Relaxed structures: SiGe

Films of SiGe with (100) faces were cut to different thicknesses. Hydrogen caps every broken bond. Indices refer to the conventional cell of the ordered crystal (Pmma). On the cubic axes of the simpler crystal in which Si and Ge aren't told apart, (100) is of the type {110}. The in-plane lattice was held at the bulk's, and all atoms relaxed.

The (100) surface of SiGe (Pmma), 4.0 Å film, hydrogen-capped, relaxed in PBE (GPAW):
8
Lattice="5.609 0 0 0 3.9728 0 0 0 17.4817" pbc="T T F"
H 0.139 0 6.484
H 2.614 1.986 6.568
Ge 4.856 0 7.77
Si 3.494 1.986 7.79
Ge 0.753 0 9.711
Si 2.115 1.986 9.692
H 2.995 1.986 10.913
H 5.471 0 10.998

The (100) surface of SiGe (Pmma), 5.9 Å film, hydrogen-capped, relaxed in PBE (GPAW):
10
Lattice="5.609 0 0 0 3.9728 0 0 0 19.4599" pbc="T T F"
H 0.149 0 6.461
H 2.62 1.986 6.59
Ge 4.881 0 7.759
Si 3.515 1.986 7.803
Ge 0.763 0 9.73
Si 2.158 1.986 9.73
Ge 4.881 0 11.701
Si 3.515 1.986 11.657
H 2.62 1.986 12.87
H 0.149 0 12.999

The (100) surface of SiGe (Pmma), 7.9 Å film, hydrogen-capped, relaxed in PBE (GPAW):
12
Lattice="5.609 0 0 0 3.9728 0 0 0 21.4381" pbc="T T F"
H 0.107 0 6.441
H 2.581 1.986 6.608
Ge 4.853 0 7.749
Si 3.487 1.986 7.812
Ge 0.735 0 9.72
Si 2.134 1.986 9.745
Ge 4.874 0 11.718
Si 3.475 1.986 11.693
Si 2.122 1.986 13.626
Ge 0.756 0 13.689
H 3.028 1.986 14.83
H 5.502 0 14.997

The (100) surface of SiGe (Pmma), 9.9 Å film, hydrogen-capped, relaxed in PBE (GPAW):
14
Lattice="5.609 0 0 0 3.9728 0 0 0 23.4163" pbc="T T F"
H 0.122 0 6.427
H 2.598 1.986 6.62
Ge 4.878 0 7.741
Si 3.513 1.986 7.818
Ge 0.763 0 9.71
Si 2.161 1.986 9.754
Ge 4.902 0 11.708
Si 3.499 1.986 11.708
Ge 0.763 0 13.707
Si 2.161 1.986 13.663
Si 3.513 1.986 15.598
Ge 4.878 0 15.675
H 2.598 1.986 16.796
H 0.122 0 16.99
